Tetragonal AsOCl from first principles

This crystal was built from SbOCl (P4/nmm) by replacing Sb by As.

Structure relaxed by HSE06+D3 in the program VASP. Relaxed separately: r2SCAN+D3(BJ) (VASP), the machine-learned potential SevenNet-0+D3(BJ) and r2SCAN+D4 (VASP).

Computing times, on virtual CPUs of a shared AMD EPYC server
Method | k-points | One run
HSE06+D3 (VASP) | 6×6×3 | 3.8 min on 16 CPUs
r2SCAN+D3(BJ) (VASP) | 7×7×4 | 68 s on 1 CPU
r2SCAN+D4 (VASP) | 7×7×4 | 1.7 min on 1 CPU
SCAN+rVV10 (VASP) | 7×7×4 | 1.9 min on 1 CPU
RS-DDH (VASP) | 4×4×2 | 2.1 min on 2 CPUs
SevenNet-0+D3(BJ) | n/a | under 1 s on 1 CPU
One run is the wall time to compute the 6-atom cell from scratch, at fixed geometry with those k-points, plus any analysis of its bands, orbitals and charges, which differs between methods. One run of RS-DDH (VASP) leaves out the run for its permittivity. Semilocal runs correct the energies, forces and stresses of HSE06+D3 (VASP) for a coarse k-mesh, and a single run's time leaves them out.

A machine-learned potential finds that this structure, once disturbed, distorts and gains at least 153 meV per atom. HSE06+D3 (VASP): In tests on layered crystals, this functional mostly had a layer's own lattice within 1%, but put the layers 2 to 3% too far apart.

Tetragonal, P4/nmm (No. 129, origin choice 1), with a = 3.489 Å, c = 7.871 Å
O 2a (0, 0, 0)
Cl 2c (0, 1/2, 0.317)
As 2c (1/2, 0, 0.142)

As has 4 Cl at 2.83 and 4 O at 2.07 Å.

Band gap (eV): HSE06+D3 gives 2.67, r2SCAN+D3(BJ) gives 1.97, r2SCAN+D4 gives 1.98
Formation energy (eV/atom): r2SCAN+D3(BJ) gives −0.865, SevenNet-0+D3(BJ) gives −0.911
Volume per atom (Å³): HSE06+D3 gives 15.97, r2SCAN+D3(BJ) gives 15.59, SevenNet-0+D3(BJ) gives 17.28, r2SCAN+D4 gives 15.69
Bulk modulus (GPa): SevenNet-0+D3(BJ) gives 39
Harmonic-mean electron mass (m_e): r2SCAN+D3(BJ) gives 0.326
Harmonic-mean hole mass (m_e): r2SCAN+D3(BJ) gives 0.82
Highest TO phonon at Γ (cm⁻¹): SevenNet-0+D3(BJ) gives 513

In HSE06+D3 the gap is indirect.

At 0 K, rev-vdW-DF2 in the program VASP finds it unstable, with imaginary vibration at the zone centre (down to 146i cm⁻¹).